Relaxed structures: BiTe

In BiTe, one Bi atom in 18 (site 1 of 3) was replaced by In, Sn or Pb. All runs used one cell of 36 atoms, in which the atoms and the lattice relaxed.

BiTe (P-3m1), relaxed in PBE+D3(BJ) (GPAW):
{"group": "P-3m1", "cell": {"a": 4.414, "c": 23.87}, "sites": [["Bi", "2c", 0, 0, 0.1244], ["Bi", "2d", "1/3", "2/3", 0.4646], ["Bi", "2d", "1/3", "2/3", 0.7085], ["Te", "2c", 0, 0, 0.364], ["Te", "2d", "1/3", "2/3", 0.2084], ["Te", "2d", "1/3", "2/3", 0.9474]]}

In substituting for Bi (site 1 of 3) in BiTe (P-3m1), 1 in 18, relaxed in PBE+D3(BJ) (GPAW):
{"group": "P31m", "cell": {"a": 7.616, "c": 23.893}, "sites": [["Bi", "1a", 0, 0, 0.5328], ["Bi", "2b", "1/3", "2/3", 0.2921], ["Bi", "2b", "1/3", "2/3", 0.5348], ["Bi", "3c", 0, 0.3331, 0.7081], ["Bi", "3c", 0, 0.3362, 0.4629], ["Bi", "3c", 0, 0.6649, 0.126], ["Bi", "3c", 0, 0.6665, 0.876], ["In", "1a", 0, 0, 0.2921], ["Te", "1a", 0, 0, 0.0541], ["Te", "1a", 0, 0, 0.7916], ["Te", "2b", "1/3", "2/3", 0.0534], ["Te", "2b", "1/3", "2/3", 0.7917], ["Te", "3c", 0, 0.324, 0.2104], ["Te", "3c", 0, 0.333, 0.9482], ["Te", "3c", 0, 0.667, 0.6353], ["Te", "3c", 0, 0.6736, 0.3617]]}

Sn substituting for Bi (site 1 of 3) in BiTe (P-3m1), 1 in 18, relaxed in PBE+D3(BJ) (GPAW):
{"group": "P31m", "cell": {"a": 7.606, "c": 24.038}, "sites": [["Bi", "1a", 0, 0, 0.5333], ["Bi", "2b", "1/3", "2/3", 0.2918], ["Bi", "2b", "1/3", "2/3", 0.5347], ["Bi", "3c", 0, 0.3333, 0.7091], ["Bi", "3c", 0, 0.3357, 0.4638], ["Bi", "3c", 0, 0.6656, 0.1253], ["Bi", "3c", 0, 0.6664, 0.8766], ["Sn", "1a", 0, 0, 0.2896], ["Te", "1a", 0, 0, 0.053], ["Te", "1a", 0, 0, 0.7916], ["Te", "2b", "1/3", "2/3", 0.0528], ["Te", "2b", "1/3", "2/3", 0.7917], ["Te", "3c", 0, 0.333, 0.9483], ["Te", "3c", 0, 0.3331, 0.2081], ["Te", "3c", 0, 0.6675, 0.6362], ["Te", "3c", 0, 0.6697, 0.3627]]}

Pb substituting for Bi (site 1 of 3) in BiTe (P-3m1), 1 in 18, relaxed in PBE+D3(BJ) (GPAW):
{"group": "P31m", "cell": {"a": 7.616, "c": 24.104}, "sites": [["Bi", "1a", 0, 0, 0.4654], ["Bi", "2b", "1/3", "2/3", 0.4653], ["Bi", "2b", "1/3", "2/3", 0.7083], ["Bi", "3c", 0, 0.3332, 0.2903], ["Bi", "3c", 0, 0.3336, 0.5353], ["Bi", "3c", 0, 0.6664, 0.1234], ["Bi", "3c", 0, 0.6671, 0.8758], ["Pb", "1a", 0, 0, 0.7106], ["Te", "1a", 0, 0, 0.2083], ["Te", "1a", 0, 0, 0.948], ["Te", "2b", "1/3", "2/3", 0.2082], ["Te", "2b", "1/3", "2/3", 0.9475], ["Te", "3c", 0, 0.3332, 0.0521], ["Te", "3c", 0, 0.3377, 0.7934], ["Te", "3c", 0, 0.6605, 0.6363], ["Te", "3c", 0, 0.6674, 0.363]]}
